Relaxed structures: Fe3Ga

In Fe3Ga, a fraction x of the Fe atoms was replaced by Ni. Every composition used one cell of 8 atoms with 6 of these sites, and the atoms and the lattice relaxed.

Fe3Ga (Pm-3m), spin-polarized, relaxed in HSEsol:
{"group": "Pm-3m", "cell": {"a": 3.658}, "sites": [["Fe", "3c", 0, 0.5, 0.5], ["Ga", "1a", 0, 0, 0]]}

Fe5NiGa2 (I4/mmm), spin-polarized, relaxed in PBEsol:
{"group": "I4/mmm", "cell": {"a": 4.985, "c": 7.436}, "sites": [["Fe", "2a", 0, 0, 0], ["Fe", "8f", 0.25, 0.25, 0.25], ["Ga", "4c", 0, 0.5, 0], ["Ni", "2b", 0, 0, 0.5]]}

Fe3Ni3Ga2 (Fmmm), spin-polarized, relaxed in PBEsol (doubtful: it relaxed to a cell whose proportions differ from the given one's by over 8%):
{"group": "Fmmm", "cell": {"a": 6.988, "b": 7.081, "c": 7.366}, "sites": [["Fe", "4a", 0, 0, 0], ["Fe", "8e", 0.25, 0.25, 0], ["Ga", "8d", 0.25, 0, 0.25], ["Ni", "4b", 0, 0, 0.5], ["Ni", "8c", 0, 0.25, 0.25]]}

Fe3Ni3Ga2 (Fmmm), spin-polarized, relaxed in HSEsol (doubtful: it relaxed to a cell whose proportions differ from the given one's by over 8%):
{"group": "Fmmm", "cell": {"a": 6.181, "b": 7.69, "c": 7.985}, "sites": [["Fe", "4a", 0, 0, 0], ["Fe", "8e", 0.25, 0.25, 0], ["Ga", "8d", 0.25, 0, 0.25], ["Ni", "4b", 0, 0, 0.5], ["Ni", "8c", 0, 0.25, 0.25]]}

FeNi5Ga2 (I4/mmm), spin-polarized, relaxed in PBEsol:
{"group": "I4/mmm", "cell": {"a": 5.064, "c": 6.963}, "sites": [["Fe", "2b", 0, 0, 0.5], ["Ga", "4c", 0, 0.5, 0], ["Ni", "2a", 0, 0, 0], ["Ni", "8f", 0.25, 0.25, 0.25]]}

FeNi5Ga2 (I4/mmm), spin-polarized, relaxed in HSEsol (doubtful):
{"group": "I4/mmm", "cell": {"a": 5.376, "c": 6.306}, "sites": [["Fe", "2b", 0, 0, 0.5], ["Ga", "4c", 0, 0.5, 0], ["Ni", "2a", 0, 0, 0], ["Ni", "8f", 0.25, 0.25, 0.25]]}

Ni3Ga (Pm-3m), spin-polarized, relaxed in HSEsol:
{"group": "Pm-3m", "cell": {"a": 3.519}, "sites": [["Ga", "1a", 0, 0, 0], ["Ni", "3c", 0, 0.5, 0.5]]}
